Relaxed structures: MgAu2Al

In MgAu2Al, one Al atom in 8 was replaced by Zn, Ga or Sn. All runs used one cell of 32 atoms, in which the atoms and the lattice relaxed.

Zn substituting for Al in MgAu2Al (P63/mmc), 1 in 8, relaxed in PBE:
{"group": "P-3m1", "cell": {"a": 8.817, "c": 8.738}, "sites": [["Al", "1b", 0, 0, 0.5], ["Al", "3e", 0, 0.5, 0], ["Al", "3f", 0, 0.5, 0.5], ["Au", "2d", "1/3", "2/3", 0.5853], ["Au", "2d", "1/3", "2/3", 0.9085], ["Au", "6i", 0.1664, 0.3329, 0.4123], ["Au", "6i", 0.1689, 0.3377, 0.0865], ["Mg", "2d", "1/3", "2/3", 0.2493], ["Mg", "6i", 0.1654, 0.3308, 0.7507], ["Zn", "1a", 0, 0, 0]]}

Ga substituting for Al in MgAu2Al (P63/mmc), 1 in 8, relaxed in PBE:
{"group": "P-3m1", "cell": {"a": 8.834, "c": 8.72}, "sites": [["Al", "1b", 0, 0, 0.5], ["Al", "3e", 0, 0.5, 0], ["Al", "3f", 0, 0.5, 0.5], ["Au", "2d", "1/3", "2/3", 0.0903], ["Au", "2d", "1/3", "2/3", 0.4154], ["Au", "6i", 0.1664, 0.3328, 0.5869], ["Au", "6i", 0.1689, 0.3379, 0.9129], ["Ga", "1a", 0, 0, 0], ["Mg", "2d", "1/3", "2/3", 0.7507], ["Mg", "6i", 0.1665, 0.3331, 0.2502]]}

Sn substituting for Al in MgAu2Al (P63/mmc), 1 in 8, relaxed in PBE:
{"group": "P-3m1", "cell": {"a": 8.905, "c": 8.702}, "sites": [["Al", "1b", 0, 0, 0.5], ["Al", "3e", 0, 0.5, 0], ["Al", "3f", 0, 0.5, 0.5], ["Au", "2d", "1/3", "2/3", 0.584], ["Au", "2d", "1/3", "2/3", 0.9078], ["Au", "6i", 0.166, 0.332, 0.4153], ["Au", "6i", 0.1745, 0.349, 0.0911], ["Mg", "2d", "1/3", "2/3", 0.2545], ["Mg", "6i", 0.1679, 0.3358, 0.7492], ["Sn", "1a", 0, 0, 0]]}
